Relaxed structures: ReTe2

Films of ReTe2 with (001) faces were cut to different thicknesses. Each has the bulk's composition, and bare surfaces. The in-plane lattice was held at the bulk's, and all atoms relaxed.

ReTe2 (Pa-3), relaxed in r2SCAN (VASP):
{"group": "Pa-3", "cell": {"a": 6.527}, "sites": [["Re", "4a", 0, 0, 0], ["Te", "8c", 0.1333, 0.6333, 0.8667]]}

The (001) surface of ReTe2 (Pa-3), 6.5 Å film, relaxed in r2SCAN (VASP):
12
Lattice="6.527 0 0 0 6.527 0 0 0 18.0262" pbc="T T F"
Te 2.06 1.13 7.25
Te 5.323 2.134 7.25
Te 1.204 4.393 7.25
Te 4.467 5.397 7.25
Re 0 0 8.647
Re 3.264 3.264 8.647
Re 3.264 0 9.379
Re 0 3.264 9.379
Te 5.323 1.13 10.776
Te 2.06 2.134 10.776
Te 4.467 4.393 10.776
Te 1.204 5.397 10.776

The (001) surface of ReTe2 (Pa-3), 6.5 Å film, relaxed in PBEsol (GPAW):
12
Lattice="6.4617 0 0 0 6.4617 0 0 0 18.0262" pbc="T T F"
Te 2.024 1.142 7.254
Te 5.254 2.089 7.254
Te 1.207 4.373 7.254
Te 4.438 5.32 7.254
Re 0 0 8.673
Re 3.231 3.231 8.673
Re 3.231 0 9.353
Re 0 3.231 9.353
Te 5.254 1.142 10.772
Te 2.024 2.089 10.772
Te 4.438 4.373 10.772
Te 1.207 5.32 10.772

The (001) surface of ReTe2 (Pa-3), 9.8 Å film, relaxed in r2SCAN (VASP):
18
Lattice="6.527 0 0 0 6.527 0 0 0 21.295" pbc="T T F"
Te 5.442 1.176 6.53
Te 4.348 4.439 6.53
Te 2.212 0.019 8.143
Re 3.593 2.298 8.071
Te 1.051 3.282 8.143
Re 6.198 5.562 8.071
Te 5.397 1.082 9.701
Te 4.393 4.346 9.701
Re 3.264 0 10.647
Re 0 3.264 10.647
Te 2.134 2.181 11.594
Te 1.13 5.445 11.594
Re 0.329 0.965 13.224
Te 5.476 3.245 13.152
Re 2.934 4.229 13.224
Te 4.315 6.508 13.152
Te 2.179 2.088 14.765
Te 1.085 5.351 14.765

The (001) surface of ReTe2 (Pa-3), 9.8 Å film, relaxed in PBEsol (GPAW):
18
Lattice="6.4617 0 0 0 6.4617 0 0 0 21.295" pbc="T T F"
Te 5.384 1.113 6.623
Te 4.308 4.344 6.623
Re 3.536 2.225 8.158
Te 1.024 3.177 8.154
Re 6.156 5.456 8.158
Te 2.207 6.408 8.154
Te 5.387 1.031 9.76
Te 4.306 4.262 9.76
Re 3.231 0 10.647
Re 0 3.231 10.647
Te 2.156 2.199 11.535
Te 1.075 5.43 11.535
Te 4.255 0.054 13.141
Re 0.306 1.006 13.137
Te 5.437 3.285 13.141
Re 2.925 4.237 13.137
Te 2.153 2.117 14.672
Te 1.077 5.348 14.672

The (001) surface of ReTe2 (Pa-3), 13.1 Å film, relaxed in r2SCAN (VASP):
24
Lattice="6.527 0 0 0 6.527 0 0 0 24.5637" pbc="T T F"
Te 5.419 1.591 6.57
Te 4.371 4.854 6.57
Te 2.216 0.473 8.13
Re 3.591 2.747 8.13
Te 1.047 3.736 8.13
Re 6.2 6.01 8.13
Te 5.418 1.516 9.776
Te 4.372 4.78 9.776
Re 3.132 0.56 10.67
Re 0.131 3.824 10.67
Te 2.413 2.904 11.568
Te 0.851 6.168 11.568
Te 5.676 2.904 12.996
Te 4.114 6.168 12.996
Re 6.396 0.56 13.893
Re 3.395 3.824 13.893
Te 2.155 1.516 14.788
Te 1.109 4.78 14.788
Te 5.48 0.473 16.434
Re 0.327 2.747 16.434
Te 4.311 3.736 16.434
Re 2.936 6.01 16.434
Te 2.156 1.591 17.994
Te 1.108 4.854 17.994

The (001) surface of ReTe2 (Pa-3), 13.1 Å film, relaxed in PBEsol (GPAW):
24
Lattice="6.4617 0 0 0 6.4617 0 0 0 24.5637" pbc="T T F"
Te 5.374 1.571 6.664
Te 4.319 4.802 6.664
Te 2.208 0.431 8.155
Re 3.535 2.71 8.207
Te 1.023 3.662 8.155
Re 6.158 5.941 8.207
Te 5.394 1.504 9.834
Te 4.299 4.735 9.834
Re 3.106 0.572 10.677
Re 0.125 3.803 10.677
Te 2.395 2.904 11.568
Te 0.836 6.134 11.568
Te 5.626 2.904 12.995
Te 4.067 6.134 12.995
Re 6.337 0.572 13.887
Re 3.356 3.803 13.887
Te 2.163 1.504 14.73
Te 1.068 4.735 14.73
Te 5.439 0.431 16.408
Re 0.304 2.71 16.357
Te 4.254 3.662 16.408
Re 2.927 5.941 16.357
Te 2.143 1.571 17.9
Te 1.088 4.802 17.9
